Relaxed structures: BaSi2

In BaSi2, one Si atom in 16 (site 2 of 2) was replaced by Ga or Ge. All runs used one cell of 24 atoms, in which the atoms and the lattice relaxed.

BaSi2 (C2/m), relaxed in PBEsol (our DFT code):
{"group": "C2/m", "cell": {"a": 12.149, "b": 4.174, "c": 7.17, "beta": 126.16}, "sites": [["Ba", "4i", 0.0529, 0, 0.8024], ["Si", "4i", 0.1877, 0.5, 0.2648], ["Si", "4i", 0.1886, 0.5, 0.6063]]}

BaSi2 (C2/m), relaxed in r2SCAN (GPAW):
{"group": "C2/m", "cell": {"a": 12.576, "b": 4.166, "c": 7.351, "beta": 125.1}, "sites": [["Ba", "4i", 0.0497, 0, 0.7967], ["Si", "4i", 0.1912, 0.5, 0.2501], ["Si", "4i", 0.1941, 0.5, 0.5853]]}

BaSi2 (C2/m), relaxed in HISS (our DFT code):
{"group": "C2/m", "cell": {"a": 12.489, "b": 4.121, "c": 7.289, "beta": 124.84}, "sites": [["Ba", "4i", 0.0464, 0, 0.7926], ["Si", "4i", 0.1919, 0.5, 0.2495], ["Si", "4i", 0.1932, 0.5, 0.5828]]}

BaSi2 (C2/m), relaxed in HSE06 (our DFT code):
{"group": "C2/m", "cell": {"a": 12.477, "b": 4.146, "c": 7.315, "beta": 125.25}, "sites": [["Ba", "4i", 0.0478, 0, 0.7945], ["Si", "4i", 0.1905, 0.5, 0.2488], ["Si", "4i", 0.1931, 0.5, 0.5844]]}

Ga substituting for Si (site 2 of 2) in BaSi2 (C2/m), 1 in 16, relaxed in PBEsol (our DFT code):
24
Lattice="-4.307 4.1851 5.8015 4.307 4.1851 -5.8015 -7.8599 4.1851 -5.8827" pbc="T T T"
Ba -4.209 8.37 -9.965
Ba -1.098 6.268 -7.583
Si -4.478 6.26 -7.361
Ga -3.631 8.37 -6.335
Si -5.85 6.314 -5.368
Si -5.85 10.426 -5.368
Si -0.021 4.185 -5.13
Si 1.051 6.285 -4.571
Si -5.183 4.185 -4.406
Si -5.171 8.37 -4.32
Ba -8.53 8.37 -4.168
Ba -2.462 6.251 -4.06
Ba 0.664 4.185 -1.782
Ba -5.405 6.287 -1.782
Si -8.785 6.296 -1.559
Si -2.845 8.37 -1.271
Si -2.86 4.185 -1.243
Si -1.772 2.093 -0.713
Si -1.772 6.277 -0.713
Si -8.087 8.37 -0.585
Si -4.363 4.185 0.682
Si -3.256 6.271 1.23
Ba -6.769 6.305 1.741
Ba -3.637 4.185 4.037

Ga substituting for Si (site 2 of 2) in BaSi2 (C2/m), 1 in 16, relaxed in r2SCAN (GPAW):
24
Lattice="-4.4084 4.1993 5.9244 4.4084 4.1993 -5.9244 -8.1955 4.1993 -6.1191" pbc="T T T"
Ba -4.454 8.399 -10.297
Ba -1.205 6.293 -7.778
Si -4.661 6.273 -7.597
Ga -3.868 8.399 -6.511
Si -6.049 6.34 -5.614
Si -6.049 10.458 -5.614
Si -0.063 4.199 -5.213
Si 1.085 6.3 -4.787
Si -5.463 4.199 -4.589
Si -5.461 8.399 -4.504
Ba -8.883 8.399 -4.388
Ba -2.625 6.277 -4.205
Ba -5.613 6.305 -1.854
Ba 0.708 4.199 -1.821
Si -9.069 6.325 -1.672
Si -3.004 4.199 -1.208
Si -2.992 8.399 -1.233
Si -1.849 2.1 -0.813
Si -1.849 6.299 -0.813
Si -8.449 8.399 -0.635
Si -4.484 4.199 0.735
Si -3.323 6.298 1.138
Ba -7.034 6.321 1.719
Ba -3.692 4.199 4.126

Ga substituting for Si (site 2 of 2) in BaSi2 (C2/m), 1 in 16, relaxed in HISS (our DFT code):
24
Lattice="-4.3783 4.1577 5.878 4.3783 4.1577 -5.878 -8.1545 4.1577 -6.0824" pbc="T T T"
Ba -4.458 8.315 -10.247
Ba -1.181 6.229 -7.703
Si -4.622 6.211 -7.546
Ga -3.866 8.315 -6.464
Si -6.024 6.276 -5.594
Si -6.024 10.355 -5.594
Si -0.059 4.158 -5.168
Si 1.09 6.239 -4.749
Si -5.448 4.158 -4.558
Si -5.448 8.315 -4.476
Ba -8.857 8.315 -4.385
Ba -2.645 6.208 -4.194
Ba 0.73 4.158 -1.789
Ba -5.559 6.244 -1.825
Si -9.001 6.263 -1.668
Si -3.002 4.158 -1.198
Si -2.991 8.315 -1.234
Si -1.845 2.079 -0.818
Si -1.845 6.236 -0.818
Si -8.395 8.315 -0.624
Si -4.458 4.158 0.737
Si -3.288 6.234 1.129
Ba -7.024 6.265 1.684
Ba -3.635 4.158 4.114

Ga substituting for Si (site 2 of 2) in BaSi2 (C2/m), 1 in 16, relaxed in HSE06 (our DFT code):
24
Lattice="-4.3862 4.1824 5.8941 4.3862 4.1824 -5.8941 -8.1167 4.1824 -6.06" pbc="T T T"
Ba -4.412 8.365 -10.229
Ba -1.159 6.265 -7.715
Si -4.604 6.247 -7.542
Ga -3.826 8.365 -6.46
Si -5.998 6.314 -5.57
Si -5.998 10.416 -5.57
Si -0.05 4.182 -5.181
Si 1.094 6.277 -4.745
Si -5.411 4.182 -4.538
Si -5.406 8.365 -4.455
Ba -8.816 8.365 -4.348
Ba -2.606 6.245 -4.18
Ba 0.716 4.182 -1.797
Ba -5.545 6.282 -1.821
Si -8.99 6.3 -1.648
Si -2.985 4.182 -1.199
Si -2.971 8.365 -1.234
Si -1.83 2.092 -0.802
Si -1.83 6.273 -0.802
Si -8.371 8.365 -0.605
Si -4.459 4.182 0.74
Si -3.292 6.27 1.149
Ba -6.992 6.302 1.714
Ba -3.659 4.182 4.12

Ge substituting for Si (site 2 of 2) in BaSi2 (C2/m), 1 in 16, relaxed in PBEsol (our DFT code):
24
Lattice="-4.2892 4.1815 5.7566 4.2892 4.1815 -5.7566 -7.8822 4.1815 -5.8776" pbc="T T T"
Ba -4.257 8.363 -9.883
Ba -1.115 6.258 -7.583
Si -4.646 6.248 -7.129
Ge -3.496 8.363 -6.525
Si -6.11 6.273 -5.18
Si -6.11 10.453 -5.18
Si -0.017 4.182 -5.129
Si -5.061 4.182 -4.584
Si -5.067 8.363 -4.563
Si 1.02 6.273 -4.498
Ba -8.552 8.363 -4.122
Ba -2.459 6.262 -4.049
Ba 0.665 4.182 -1.757
Ba -5.404 6.287 -1.826
Si -8.935 6.297 -1.372
Si -2.826 4.182 -1.31
Si -2.817 8.363 -1.311
Si -7.859 8.363 -0.76
Si -1.784 2.093 -0.681
Si -1.784 6.27 -0.681
Si -4.311 4.182 0.629
Si -3.269 6.272 1.258
Ba -6.748 6.283 1.708
Ba -3.641 4.182 3.997

Ge substituting for Si (site 2 of 2) in BaSi2 (C2/m), 1 in 16, relaxed in r2SCAN (GPAW):
24
Lattice="-4.4296 4.1745 5.8731 4.4296 4.1745 -5.8731 -8.2932 4.1745 -6.1104" pbc="T T T"
Ba -4.573 8.349 -10.201
Ba -1.203 6.249 -7.787
Si -4.975 6.232 -7.222
Ge -3.713 8.349 -6.833
Si -6.449 6.263 -5.282
Si -6.449 10.435 -5.282
Si -0.083 4.175 -5.168
Si -5.279 4.175 -4.894
Si -5.286 8.349 -4.862
Si 1.083 6.263 -4.758
Ba -9.007 8.349 -4.318
Ba -2.637 6.254 -4.199
Ba -5.632 6.275 -1.914
Ba 0.711 4.175 -1.786
Si -9.405 6.292 -1.349
Si -3.025 4.175 -1.231
Si -3.013 8.349 -1.226
Si -8.201 8.349 -0.944
Si -1.853 2.091 -0.819
Si -1.853 6.258 -0.819
Si -4.518 4.175 0.703
Si -3.347 6.261 1.115
Ba -7.066 6.269 1.674
Ba -3.746 4.175 4.077

Ge substituting for Si (site 2 of 2) in BaSi2 (C2/m), 1 in 16, relaxed in HISS (our DFT code):
24
Lattice="-4.406 4.126 5.8169 4.406 4.126 -5.8169 -8.2791 4.126 -6.0749" pbc="T T T"
Ba -4.613 8.252 -10.144
Ba -1.177 6.176 -7.71
Si -4.989 6.16 -7.162
Ge -3.719 8.252 -6.805
Si -6.443 6.189 -5.232
Si -6.443 10.315 -5.232
Si -0.091 4.126 -5.113
Si -5.254 4.126 -4.867
Si -5.259 8.252 -4.847
Si 1.087 6.191 -4.721
Ba -9.021 8.252 -4.311
Ba -2.667 6.181 -4.184
Ba -5.583 6.202 -1.893
Ba 0.738 4.126 -1.753
Si -9.395 6.218 -1.345
Si -3.033 4.126 -1.222
Si -3.02 8.252 -1.217
Si -8.175 8.252 -0.966
Si -1.848 2.068 -0.828
Si -1.848 6.184 -0.828
Si -4.505 4.126 0.702
Si -3.319 6.187 1.096
Ba -7.073 6.197 1.633
Ba -3.7 4.126 4.052

Ge substituting for Si (site 2 of 2) in BaSi2 (C2/m), 1 in 16, relaxed in HSE06 (our DFT code):
24
Lattice="-4.4076 4.1528 5.8432 4.4076 4.1528 -5.8432 -8.2146 4.1528 -6.0515" pbc="T T T"
Ba -4.533 8.306 -10.136
Ba -1.156 6.215 -7.724
Si -4.929 6.2 -7.168
Ge -3.662 8.306 -6.783
Si -6.397 6.23 -5.231
Si -6.397 10.382 -5.231
Si -0.078 4.153 -5.134
Si -5.219 4.153 -4.842
Si -5.225 8.306 -4.818
Si 1.091 6.231 -4.72
Ba -8.943 8.306 -4.278
Ba -2.623 6.22 -4.172
Ba -5.564 6.244 -1.881
Ba 0.727 4.153 -1.766
Si -9.336 6.258 -1.324
Si -3.006 4.153 -1.223
Si -2.992 8.306 -1.219
Si -8.125 8.306 -0.92
Si -1.828 2.081 -0.807
Si -1.828 6.225 -0.807
Si -4.495 4.153 0.707
Si -3.316 6.227 1.123
Ba -7.03 6.239 1.671
Ba -3.71 4.153 4.066
